Relaxed structures: KrF2

The crystal structure of KrF2 was changed from P42/mnm to I4/mmm or fluorite. The composition was held, and the atoms and the lattice relaxed within each structure's symmetry.

KrF2 (Fm-3m), unstable to distortion according to a learned potential, relaxed in rVV10:
{"group": "Fm-3m", "cell": {"a": 6.065}, "sites": [["F", "8c", 0.25, 0.25, 0.25], ["Kr", "4a", 0, 0, 0]]}
